Relaxed structures: Na3Cu3P2S8

In Na3Cu3P2S8, a fraction x of the S atoms was replaced by Se. Every composition used one cell of 16 atoms with 8 of these sites, and the atoms and the lattice relaxed.

Na3Cu3P2S8 (P1), relaxed in r2SCAN (VASP):
16
Lattice="6.1161 0.1129 -0.031 0.1669 6.2266 -0.0155 0.0094 0.0429 8.4656" pbc="T T T"
S 2.628 0.245 -0.004
P 3.159 2.271 -0.016
S 5.19 2.442 0.112
Na 6.174 6.014 0.119
S 2.338 3.233 1.616
Cu 0.139 2.976 1.995
Cu 3.102 5.394 2.058
S 5.331 5.108 2.566
S 5.662 1.925 3.808
Na 2.836 2.064 4.092
P 6.183 6.169 4.111
S 2.107 5.627 4.188
S 5.379 5.708 5.932
Na 5.933 3.067 6.15
Cu 3.122 5.426 6.345
S 2.561 3.185 6.693

Na3Cu3P2Se4S4 (P1), relaxed in PBEsol (VASP):
16
Lattice="6.2513 0.0684 0.0302 0.1226 6.3892 -0.0499 0.0947 -0.0045 8.6413" pbc="T T T"
Se 2.628 0.16 0.089
Na 6.067 6.071 0.253
S 2.463 3.329 1.675
Cu 0.276 3.178 1.905
Cu 3.255 5.419 2.125
S 5.391 5.016 2.773
Se 5.75 1.934 3.803
Na 2.834 2.045 4.189
Se 2.185 5.592 4.333
P 6.231 6.197 4.272
Na 6.204 3.311 6.13
S 5.423 5.894 6.131
Cu 3.253 5.405 6.553
S 2.655 3.222 6.867
P 3.308 2.371 8.625
Se 5.526 2.531 8.642

Na3Cu3P2Se7S (P1), relaxed in r2SCAN (VASP):
16
Lattice="6.3756 0.1924 -0.0659 0.2503 6.4947 -0.0495 -0.034 0.0028 8.9612" pbc="T T T"
Se 2.786 0.192 0.005
P 3.338 2.392 -0.045
Se 5.545 2.589 0.065
Na 6.516 6.238 0.115
Se 2.498 3.442 1.748
Cu 0.162 3.238 2.093
Cu 3.417 5.66 2.192
S 5.632 5.421 2.65
Se 5.839 2.143 3.928
P 6.464 6.486 4.219
Na 2.89 2.105 4.322
Se 2.299 5.809 4.385
Se 5.612 6.046 6.22
Na 6.066 3.233 6.439
Cu 3.27 5.639 6.684
Se 2.605 3.324 7.018

Na3Cu3P2Se7S (P1), relaxed in PBEsol (VASP):
16
Lattice="6.3242 0.2489 -0.0519 0.3059 6.4829 -0.0641 -0.0144 -0.0192 8.856" pbc="T T T"
Se 2.812 0.212 0.021
P 3.379 2.427 -0.049
Se 5.603 2.619 -0.019
Na 6.565 6.227 0.21
Se 2.579 3.463 1.783
Cu 0.256 3.235 1.969
Cu 3.424 5.692 2.143
S 5.581 5.345 2.705
Se 5.835 2.173 3.788
P 6.459 6.51 4.191
Na 2.895 1.984 4.313
Se 2.329 5.684 4.342
Na 5.901 3.447 6.247
Se 5.566 6.295 6.228
Cu 3.312 5.606 6.612
Se 2.584 3.352 6.93

Na3Cu3P2Se8 (P1), relaxed in PBEsol (VASP):
16
Lattice="6.3772 0.1485 -0.0214 0.2034 6.5889 -0.0229 0.0251 0.036 8.8114" pbc="T T T"
Na 6.435 6.364 0.457
Se 2.552 3.457 1.786
Cu 0.238 3.224 1.902
Cu 3.237 5.754 2.043
Se 5.409 5.152 2.925
Se 5.94 2.059 3.807
Na 2.996 1.972 4.313
Se 2.3 5.776 4.346
P 6.49 6.53 4.364
Na 5.989 3.536 6.181
Se 5.632 6.364 6.407
Cu 3.351 5.726 6.58
Se 2.629 3.453 6.879
P 3.377 2.472 8.747
Se 2.755 0.257 8.776
Se 5.603 2.634 8.764
